Relaxed structures: YScIn2N4

One point defect at a time was put into YScIn2N4: N vacancy (next to 4 In, 1 Sc and 1 Y); Y vacancy; F interstitial. The perfect cell has 32 atoms. Its lattice was held, and the atoms relaxed.

YScIn2N4 (I4/mmm), relaxed in r2SCAN:
{"group": "I4/mmm", "cell": {"a": 4.695, "c": 9.355}, "sites": [["In", "4d", 0, 0.5, 0.25], ["N", "4c", 0, 0.5, 0], ["N", "4e", 0, 0, 0.2402], ["Sc", "2a", 0, 0, 0], ["Y", "2b", 0, 0, 0.5]]}

YScIn2N4 (I4/mmm), relaxed in PBEsol:
{"group": "I4/mmm", "cell": {"a": 4.672, "c": 9.324}, "sites": [["In", "4d", 0, 0.5, 0.25], ["N", "4c", 0, 0.5, 0], ["N", "4e", 0, 0, 0.2401], ["Sc", "2a", 0, 0, 0], ["Y", "2b", 0, 0, 0.5]]}

YScIn2N4 (I4/mmm), relaxed in r2SCAN+D3(BJ)-ATM:
{"group": "I4/mmm", "cell": {"a": 4.684, "c": 9.333}, "sites": [["In", "4d", 0, 0.5, 0.25], ["N", "4c", 0, 0.5, 0], ["N", "4e", 0, 0, 0.2402], ["Sc", "2a", 0, 0, 0], ["Y", "2b", 0, 0, 0.5]]}

A neutral N vacancy (next to 4 In, 1 Sc and 1 Y) in YScIn2N4 (I4/mmm), 32-atom cell, relaxed in r2SCAN:
{"group": "I4mm", "cell": {"a": 6.64, "c": 18.71}, "sites": [["In", "8c", 0.2486, 0.2486, 0.1252], ["In", "8c", 0.2495, 0.2495, 0.3749], ["N", "2a", 0, 0, 0.3797], ["N", "2a", 0, 0, 0.6201], ["N", "2a", 0, 0, 0.8796], ["N", "4b", 0, 0.5, 0.1298], ["N", "4b", 0, 0.5, 0.3704], ["N", "8c", 0.2478, 0.2478, 0.9995], ["N", "8c", 0.2492, 0.2492, 0.2506], ["Sc", "2a", 0, 0, 0.501], ["Sc", "2a", 0, 0, 0.9931], ["Sc", "4b", 0, 0.5, 0.2506], ["Y", "2a", 0, 0, 0.2539], ["Y", "2a", 0, 0, 0.7492], ["Y", "4b", 0, 0.5, 0.0003]]}

A neutral N vacancy (next to 4 In, 1 Sc and 1 Y) in YScIn2N4 (I4/mmm), 32-atom cell, relaxed in PBEsol:
{"group": "I4mm", "cell": {"a": 6.608, "c": 18.649}, "sites": [["In", "8c", 0.2486, 0.2486, 0.1252], ["In", "8c", 0.2497, 0.2497, 0.3749], ["N", "2a", 0, 0, 0.3799], ["N", "2a", 0, 0, 0.6201], ["N", "2a", 0, 0, 0.8794], ["N", "4b", 0, 0.5, 0.1297], ["N", "4b", 0, 0.5, 0.3704], ["N", "8c", 0.2474, 0.2474, 0.9998], ["N", "8c", 0.2491, 0.2491, 0.2503], ["Sc", "2a", 0, 0, 0.5014], ["Sc", "2a", 0, 0, 0.9926], ["Sc", "4b", 0, 0.5, 0.2506], ["Y", "2a", 0, 0, 0.255], ["Y", "2a", 0, 0, 0.749], ["Y", "4b", 0, 0.5, 0.0003]]}

A neutral N vacancy (next to 4 In, 1 Sc and 1 Y) in YScIn2N4 (I4/mmm), 32-atom cell, relaxed in r2SCAN+D3(BJ)-ATM:
{"group": "I4mm", "cell": {"a": 6.624, "c": 18.666}, "sites": [["In", "8c", 0.2484, 0.2484, 0.1252], ["In", "8c", 0.2495, 0.2495, 0.3749], ["N", "2a", 0, 0, 0.3797], ["N", "2a", 0, 0, 0.6201], ["N", "2a", 0, 0, 0.8796], ["N", "4b", 0, 0.5, 0.1298], ["N", "4b", 0, 0.5, 0.3705], ["N", "8c", 0.2478, 0.2478, 0.9996], ["N", "8c", 0.2492, 0.2492, 0.2505], ["Sc", "2a", 0, 0, 0.5011], ["Sc", "2a", 0, 0, 0.9934], ["Sc", "4b", 0, 0.5, 0.2506], ["Y", "2a", 0, 0, 0.2537], ["Y", "2a", 0, 0, 0.7492], ["Y", "4b", 0, 0.5, 0.0003]]}

A neutral Y vacancy in YScIn2N4 (I4/mmm), 32-atom cell, spin-polarized, relaxed in r2SCAN:
{"group": "I4/mmm", "cell": {"a": 6.64, "c": 18.71}, "sites": [["In", "16m", 0.2427, 0.2427, 0.1215], ["N", "4e", 0, 0, 0.1365], ["N", "4e", 0, 0, 0.3712], ["N", "8f", 0.25, 0.25, 0.25], ["N", "8g", 0, 0.5, 0.1194], ["N", "8h", 0.2415, 0.2415, 0.5], ["Sc", "4c", 0, 0.5, 0], ["Sc", "4e", 0, 0, 0.254], ["Y", "2b", 0, 0, 0.5], ["Y", "4d", 0, 0.5, 0.25]]}

A neutral Y vacancy in YScIn2N4 (I4/mmm), 32-atom cell, spin-polarized, relaxed in PBEsol (doubtful):
{"group": "I4/mmm", "cell": {"a": 6.608, "c": 18.649}, "sites": [["In", "16m", 0.2421, 0.2421, 0.1209], ["N", "4e", 0, 0, 0.138], ["N", "4e", 0, 0, 0.3715], ["N", "8f", 0.25, 0.25, 0.25], ["N", "8g", 0, 0.5, 0.1196], ["N", "8h", 0.2426, 0.2426, 0.5], ["Sc", "4c", 0, 0.5, 0], ["Sc", "4e", 0, 0, 0.2541], ["Y", "2b", 0, 0, 0.5], ["Y", "4d", 0, 0.5, 0.25]]}

A neutral Y vacancy in YScIn2N4 (I4/mmm), 32-atom cell, spin-polarized, relaxed in r2SCAN+D3(BJ)-ATM:
{"group": "I4/mmm", "cell": {"a": 6.624, "c": 18.666}, "sites": [["In", "16m", 0.2427, 0.2427, 0.1215], ["N", "4e", 0, 0, 0.1364], ["N", "4e", 0, 0, 0.3713], ["N", "8f", 0.25, 0.25, 0.25], ["N", "8g", 0, 0.5, 0.1195], ["N", "8h", 0.2418, 0.2418, 0.5], ["Sc", "4c", 0, 0.5, 0], ["Sc", "4e", 0, 0, 0.2539], ["Y", "2b", 0, 0, 0.5], ["Y", "4d", 0, 0.5, 0.25]]}

A neutral F interstitial in YScIn2N4 (I4/mmm), 32-atom cell, relaxed in r2SCAN:
33
Lattice="4.6954 4.6954 0 -4.6954 4.6954 0 0 4.6954 9.3551" pbc="T T T"
N -2.391 4.738 0.014
Sc -0.067 4.716 0.021
N 2.304 4.724 0.014
Sc 4.629 4.746 0.021
Y 2.27 7.079 0.04
N -0.079 2.383 0.109
In -0.318 7.079 2.124
N -0.049 4.667 2.246
N -0.049 9.49 2.246
In -0.018 2.383 2.384
In -2.402 4.72 2.351
In 2.293 4.742 2.351
N -2.427 7.079 2.47
N 2.292 7.079 2.512
N 1.162 7.079 3.524
Y 0.08 4.911 4.608
Y 0.08 9.246 4.608
N -2.292 4.809 4.71
N -4.644 7.079 4.718
Sc -2.575 7.079 4.749
N -2.292 9.349 4.71
Sc 2.633 7.079 4.847
F -0.52 7.079 5.099
N 2.26 7.079 6.948
N -2.43 7.079 7.03
In -2.363 9.403 7.025
In 2.333 9.45 7.025
N -0.022 4.786 7.097
N -0.022 9.371 7.097
In -0.001 11.774 7.063
In -0.062 7.079 7.277
Y 2.264 7.079 9.325
N -0.073 11.774 9.351

A neutral F interstitial in YScIn2N4 (I4/mmm), 32-atom cell, relaxed in PBEsol:
33
Lattice="4.6722 4.6722 0 -4.6722 4.6722 0 0 4.6722 9.3244" pbc="T T T"
N -2.378 4.715 0.01
Sc -0.07 4.697 0.02
N 2.295 4.7 0.01
Sc 4.603 4.718 0.02
Y 2.261 7.044 0.044
N -0.081 2.372 0.116
In -0.329 7.044 2.121
N -0.047 4.648 2.238
N -0.047 9.44 2.238
In -2.393 4.701 2.338
In 2.279 4.714 2.338
In -0.03 2.372 2.384
N -2.429 7.044 2.465
N 2.273 7.044 2.503
N 1.172 7.044 3.496
Y 0.08 4.882 4.591
Y 0.08 9.205 4.591
N -2.279 4.782 4.692
N -4.619 7.044 4.712
Sc -2.557 7.044 4.734
N -2.279 9.305 4.692
Sc 2.619 7.044 4.841
F -0.504 7.044 5.07
N 2.244 7.044 6.93
N -2.408 7.044 7.008
In -2.35 9.358 7.001
In 2.322 9.401 7.001
In 0.002 11.716 7.041
N -0.018 4.759 7.073
N -0.018 9.328 7.073
In -0.064 7.044 7.261
Y 2.249 7.044 9.295
N -0.073 11.716 9.323

A neutral F interstitial in YScIn2N4 (I4/mmm), 32-atom cell, relaxed in r2SCAN+D3(BJ)-ATM:
33
Lattice="4.6836 4.6836 0 -4.6836 4.6836 0 0 4.6836 9.3328" pbc="T T T"
N -2.386 4.726 0.014
Sc -0.067 4.705 0.02
N 2.297 4.712 0.014
Sc 4.617 4.733 0.02
Y 2.265 7.061 0.041
N -0.08 2.377 0.11
In -0.319 7.061 2.118
N -0.05 4.657 2.24
N -0.05 9.465 2.24
In -2.397 4.707 2.346
In 2.287 4.731 2.346
In -0.021 2.377 2.379
N -2.423 7.061 2.465
N 2.286 7.061 2.503
N 1.158 7.061 3.515
Y 0.08 4.897 4.598
Y 0.08 9.225 4.598
N -2.285 4.795 4.699
N -4.631 7.061 4.707
Sc -2.565 7.061 4.736
N -2.285 9.327 4.699
Sc 2.626 7.061 4.837
F -0.513 7.061 5.09
N 2.253 7.061 6.933
N -2.421 7.061 7.012
In -2.357 9.38 7.008
In 2.327 9.426 7.008
In -0.001 11.745 7.045
N -0.022 4.772 7.079
N -0.022 9.35 7.079
In -0.062 7.061 7.26
Y 2.257 7.061 9.304
N -0.074 11.745 9.326
